Relaxed structures: CaS

Biaxial strain was applied to CaS in the (111) plane. Positive strain is tensile. The atoms and the rest of the lattice relaxed, so that the only stress is the imposed one.

CaS (Fm-3m), relaxed in PBE (Quantum ESPRESSO):
{"group": "Fm-3m", "cell": {"a": 5.71}, "sites": [["Ca", "4a", 0, 0, 0], ["S", "4b", 0, 0, 0.5]]}

CaS (Fm-3m), -1.2% biaxial strain in the (111) plane, relaxed in PBE (Quantum ESPRESSO):
{"group": "R-3m", "cell": {"a": 3.989, "c": 9.971}, "sites": [["Ca", "3a", 0, 0, 0], ["S", "3b", 0, 0, 0.5]]}

CaS (Fm-3m), +1.2% biaxial strain in the (111) plane, relaxed in PBE (Quantum ESPRESSO):
{"group": "R-3m", "cell": {"a": 4.086, "c": 9.809}, "sites": [["Ca", "3a", 0, 0, 0], ["S", "3b", 0, 0, 0.5]]}

CaS (Fm-3m), +2.4% biaxial strain in the (111) plane, relaxed in PBE (Quantum ESPRESSO):
{"group": "R-3m", "cell": {"a": 4.135, "c": 9.728}, "sites": [["Ca", "3a", 0, 0, 0], ["S", "3b", 0, 0, 0.5]]}

CaS (Fm-3m), +2.4% biaxial strain in the (111) plane, other dimensions held, relaxed in PBE (Quantum ESPRESSO):
{"group": "R-3m", "cell": {"a": 4.135, "c": 9.89}, "sites": [["Ca", "3a", 0, 0, 0], ["S", "3b", 0, 0, 0.5]]}
